Relaxed structures: Mg3Nb6O11

In Mg3Nb6O11, one Mg atom in 6 (4-fold site) was replaced by Cu or Mo. All runs used one cell of 40 atoms, in which the atoms and the lattice relaxed.

Cu substituting for Mg (4-fold site) in Mg3Nb6O11 (P-3m1), 1 in 6, spin-polarized, relaxed in r2SCAN:
{"group": "P3m1", "cell": {"a": 6.049, "c": 14.936}, "sites": [["Cu", "1b", "1/3", "2/3", 0.0343], ["Mg", "1a", 0, 0, 0.0008], ["Mg", "1a", 0, 0, 0.4997], ["Mg", "1b", "1/3", "2/3", 0.5378], ["Mg", "1c", "2/3", "1/3", 0.4614], ["Mg", "1c", "2/3", "1/3", 0.9637], ["Nb", "3d", 0.1544, 0.3087, 0.3265], ["Nb", "3d", 0.155, 0.31, 0.8266], ["Nb", "3d", 0.3088, 0.1544, 0.6733], ["Nb", "3d", 0.3098, 0.1549, 0.1732], ["O", "1b", "1/3", "2/3", 0.4055], ["O", "1b", "1/3", "2/3", 0.9012], ["O", "1c", "2/3", "1/3", 0.096], ["O", "1c", "2/3", "1/3", 0.5942], ["O", "3d", 0.0008, 0.5004, 0.2513], ["O", "3d", 0.1526, 0.3051, 0.0886], ["O", "3d", 0.156, 0.3121, 0.5867], ["O", "3d", 0.3117, 0.1559, 0.4139], ["O", "3d", 0.3119, 0.1559, 0.9124], ["O", "3d", 0.5002, 0.0004, 0.7493]]}

Cu substituting for Mg (4-fold site) in Mg3Nb6O11 (P-3m1), 1 in 6, spin-polarized, relaxed in PBEsol:
{"group": "P3m1", "cell": {"a": 6.016, "c": 14.928}, "sites": [["Cu", "1b", "1/3", "2/3", 0.0344], ["Mg", "1a", 0, 0, 0.0008], ["Mg", "1a", 0, 0, 0.4997], ["Mg", "1b", "1/3", "2/3", 0.5377], ["Mg", "1c", "2/3", "1/3", 0.4613], ["Mg", "1c", "2/3", "1/3", 0.9638], ["Nb", "3d", 0.1549, 0.3099, 0.3262], ["Nb", "3d", 0.1557, 0.3114, 0.8266], ["Nb", "3d", 0.3101, 0.155, 0.6736], ["Nb", "3d", 0.3113, 0.1556, 0.1733], ["O", "1b", "1/3", "2/3", 0.4053], ["O", "1b", "1/3", "2/3", 0.9021], ["O", "1c", "2/3", "1/3", 0.096], ["O", "1c", "2/3", "1/3", 0.5942], ["O", "3d", 0.0011, 0.5006, 0.2511], ["O", "3d", 0.1536, 0.3072, 0.0891], ["O", "3d", 0.156, 0.3119, 0.5874], ["O", "3d", 0.3116, 0.1558, 0.4132], ["O", "3d", 0.3117, 0.1559, 0.9117], ["O", "3d", 0.5002, 0.0005, 0.7493]]}

Mo substituting for Mg (4-fold site) in Mg3Nb6O11 (P-3m1), 1 in 6, spin-polarized, relaxed in r2SCAN:
{"group": "P3m1", "cell": {"a": 6.059, "c": 14.979}, "sites": [["Mg", "1a", 0, 0, 0.4998], ["Mg", "1a", 0, 0, 0.9982], ["Mg", "1b", "1/3", "2/3", 0.5374], ["Mg", "1c", "2/3", "1/3", 0.4618], ["Mg", "1c", "2/3", "1/3", 0.9609], ["Mo", "1b", "1/3", "2/3", 0.0385], ["Nb", "3d", 0.1527, 0.3054, 0.8242], ["Nb", "3d", 0.1533, 0.3067, 0.3272], ["Nb", "3d", 0.3085, 0.1542, 0.6729], ["Nb", "3d", 0.31, 0.155, 0.1772], ["O", "1b", "1/3", "2/3", 0.4054], ["O", "1b", "1/3", "2/3", 0.9099], ["O", "1c", "2/3", "1/3", 0.0943], ["O", "1c", "2/3", "1/3", 0.5947], ["O", "3d", 0.0011, 0.5005, 0.7503], ["O", "3d", 0.0031, 0.5016, 0.2489], ["O", "3d", 0.156, 0.312, 0.5864], ["O", "3d", 0.1565, 0.3131, 0.0842], ["O", "3d", 0.3111, 0.1555, 0.9136], ["O", "3d", 0.3121, 0.156, 0.4147]]}

Mo substituting for Mg (4-fold site) in Mg3Nb6O11 (P-3m1), 1 in 6, spin-polarized, relaxed in PBEsol:
{"group": "P3m1", "cell": {"a": 6.025, "c": 14.97}, "sites": [["Mg", "1a", 0, 0, 0.4997], ["Mg", "1a", 0, 0, 0.9985], ["Mg", "1b", "1/3", "2/3", 0.5373], ["Mg", "1c", "2/3", "1/3", 0.4614], ["Mg", "1c", "2/3", "1/3", 0.9611], ["Mo", "1b", "1/3", "2/3", 0.038], ["Nb", "3d", 0.1536, 0.3072, 0.8242], ["Nb", "3d", 0.1541, 0.3082, 0.3268], ["Nb", "3d", 0.3101, 0.155, 0.6731], ["Nb", "3d", 0.3118, 0.1559, 0.177], ["O", "1b", "1/3", "2/3", 0.4054], ["O", "1b", "1/3", "2/3", 0.9104], ["O", "1c", "2/3", "1/3", 0.094], ["O", "1c", "2/3", "1/3", 0.5945], ["O", "3d", 0.0011, 0.5005, 0.7502], ["O", "3d", 0.0025, 0.5013, 0.2491], ["O", "3d", 0.1559, 0.3118, 0.5872], ["O", "3d", 0.1571, 0.3141, 0.0855], ["O", "3d", 0.3108, 0.1554, 0.9128], ["O", "3d", 0.3117, 0.1558, 0.4139]]}
